Relaxed structures: Ba2TiNbO6

One point defect at a time was put into Ba2TiNbO6: O vacancy (next to 1 Nb and 1 Ti); Ba interstitial. The perfect cell has 30 atoms. Its lattice was held, and the atoms relaxed.

A neutral O vacancy (next to 1 Nb and 1 Ti) in Ba2TiNbO6 (P4/mmm), 30-atom cell, relaxed in PBEsol (VASP):
{"group": "Cmm2", "cell": {"a": 5.695, "b": 17.085, "c": 8.042}, "sites": [["Ba", "2a", 0, 0, 0.241], ["Ba", "2a", 0, 0, 0.7621], ["Ba", "4e", 0, 0.3317, 0.239], ["Ba", "4e", 0, 0.3318, 0.7607], ["Nb", "2b", 0, 0.5, 0.5052], ["Nb", "4e", 0, 0.1665, 0.4994], ["O", "2b", 0, 0.5, 0.7516], ["O", "4c", 0.25, 0.25, 0.5027], ["O", "4c", 0.25, 0.25, 0.9979], ["O", "4e", 0, 0.1644, 0.7518], ["O", "4e", 0, 0.1676, 0.2485], ["O", "8f", 0.2469, 0.4177, 0.0039], ["O", "8f", 0.2483, 0.4174, 0.4958], ["Ti", "2b", 0, 0.5, 0.9919], ["Ti", "4e", 0, 0.1667, 0]]}

A neutral Ba interstitial in Ba2TiNbO6 (P4/mmm), 30-atom cell, relaxed in PBEsol (VASP):
{"group": "Cmmm", "cell": {"a": 5.695, "b": 17.085, "c": 8.042}, "sites": [["Ba", "2c", 0, 0.5, 0.5], ["Ba", "4l", 0, 0.5, 0.1724], ["Ba", "8n", 0, 0.1667, 0.2419], ["Nb", "2d", 0, 0, 0.5], ["Nb", "4j", 0, 0.3294, 0.5], ["O", "4e", 0.25, 0.25, 0], ["O", "4f", 0.25, 0.25, 0.5], ["O", "4k", 0, 0, 0.2468], ["O", "8n", 0, 0.3323, 0.2476], ["O", "8p", 0.2439, 0.0862, 0], ["O", "8q", 0.2162, 0.099, 0.5], ["Ti", "2a", 0, 0, 0], ["Ti", "4i", 0, 0.3275, 0]]}
